MgAl2HfO6 (P-3m1)

The starting structure is that of YScO3 (P6_3/mmc), with Sc replaced by Al and Y replaced by equal parts of Mg and Hf in one ordered arrangement.

Method
r2SCAN: meta-GGA DFT (our DFT code), gave the structure
HSE03: hybrid DFT (our DFT code), at the r2SCAN geometry
PBEsol: plane-wave DFT (our DFT code), relaxed for itself
MACE-MPA-0: machine-learned potential, relaxed for itself

Computing times, on virtual CPUs of a shared Intel Xeon (Granite Rapids) server
Method | k-points | One run
r2SCAN (our DFT code) | 10×10×3 | 70 s on 1 CPU
r2SCAN (VASP) | 10×10×3 | not given
PBEsol (our DFT code) | 10×10×3 | 25 s on 1 CPU
mBJ (VASP) | 10×10×3 | not given
HSE03 (our DFT code) | 5×5×2 | 2.6 min on 1 CPU
MACE-MPA-0 | n/a | under 1 s on 1 CPU
One run is the wall time to compute the 10-atom cell from scratch, at fixed geometry with those k-points, plus any analysis of its bands, orbitals and charges, which differs between methods.

A machine-learned potential finds that this structure, once disturbed, distorts and gains at least 33 meV per atom.

Structure
The crystal is trigonal, P-3m1 (No. 164), with a = 3.274 Å, c = 11.300 Å. Its sites are O 2d (1/3, 2/3, 0.4063), 2d (1/3, 2/3, 0.0774), 2c (0, 0, 0.2188); Mg 1b (0, 0, 1/2); Al 2d (1/3, 2/3, 0.2562); Hf 1a (0, 0, 0). Hf has 8 O at 2.08 to 2.47 Å; Mg has 6 O at 2.17 Å; Al has 5 O at 1.70 to 2.02 Å.

Properties
Property | Method and value
Band gap (eV) | r2SCAN gives 2.69, HSE03 gives 3.52, PBEsol gives 2.31
Formation energy (eV/atom) | r2SCAN gives −3.171, PBEsol gives −2.966, MACE-MPA-0 gives −3.094
Volume per atom (Å³) | r2SCAN gives 10.49, PBEsol gives 10.50, MACE-MPA-0 gives 10.66
Bulk modulus (GPa) | MACE-MPA-0 gives 171
Harmonic-mean electron mass (m_e) | PBEsol gives 1.563

In r2SCAN the gap is indirect; the valence edge is mainly O p; the conduction edge is mainly Hf d and O p.

Stability
At 0 K, MACE-MPA-0 finds it unstable, with imaginary vibration in a supercell of 40 atoms (down to 103i cm⁻¹).